BiSb3Se2Te2S2 (Cm)

BiSb3Se2Te2S2 was built from BiSb3Se2Te4 (Cm; itself made from Sb2Te3 by substitution) by replacing 50% of the Te by S in an ordered pattern.

The geometry is from PBE+D3(BJ) (VASP, 450 eV cutoff) under symmetry constraints. Values from the machine-learned potential PET-OMAD-S+D3(BJ) follow a separate relaxation.

Computing times, on virtual CPUs of a shared server
Method | k-points | One run
PBE+D3(BJ) (VASP) | 6×3×6 | not given
HSE06@PBE (GPAW) | 3×2×3 | 6.4 min on 4 CPUs
PET-OMAD-S+D3(BJ) | n/a | under 1 s on 1 CPU
One run is the wall time to compute the 10-atom cell from scratch, at fixed geometry with those k-points, plus any analysis of its bands, orbitals and charges, which differs between methods.

Spin-orbit coupling is left out of the properties listed below, though the crystal holds Bi and Te. The formation energy's elemental references include the S8 molecule. A review of the runs doubts the band gap from HSE06@PBE (GPAW), as the step to a band edge, which was taken from another method's bands, may not hold here.

Band gap (eV): PBE+D3(BJ) gives 0.23
Formation energy (eV/atom): PBE+D3(BJ) gives −0.236, PET-OMAD-S+D3(BJ) gives −0.235
Volume per atom (Å³): PBE+D3(BJ) gives 28.09, PET-OMAD-S+D3(BJ) gives 26.43
Bulk modulus (GPa): PET-OMAD-S+D3(BJ) gives 42

At 0 K, PET-OMAD-S+D3(BJ) finds it unstable, with imaginary vibration in a supercell of 80 atoms (down to 32i cm⁻¹). Its PBE+D3(BJ) energy of mixing from BiSb3Se2Te4 and BiSb3Se2S4 in the Cm structure is +35 meV/atom.

data_BiSb3Se2Te2S2
_symmetry_space_group_name_H-M 'Cm'
_symmetry_Int_Tables_number 8
_cell_length_a 19.691
_cell_length_b 4.082
_cell_length_c 7.024
_cell_angle_alpha 90
_cell_angle_beta 95.76
_cell_angle_gamma 90
loop_
_atom_site_label
_atom_site_fract_x
_atom_site_fract_y
_atom_site_fract_z
Se1 0.1692 0 0.3699
Se2 0.3138 0 0.1053
Sb1 0.5874 0 0.1768
Sb2 0.4008 0 0.8178
Sb3 0.1056 0 0.6947
S1 0.9953 0 0.0056
Te1 0.6949 0 0.8885
S2 0.8341 0 0.6369
Te2 0.5001 0 0.5064
Bi1 0.8988 0 0.2981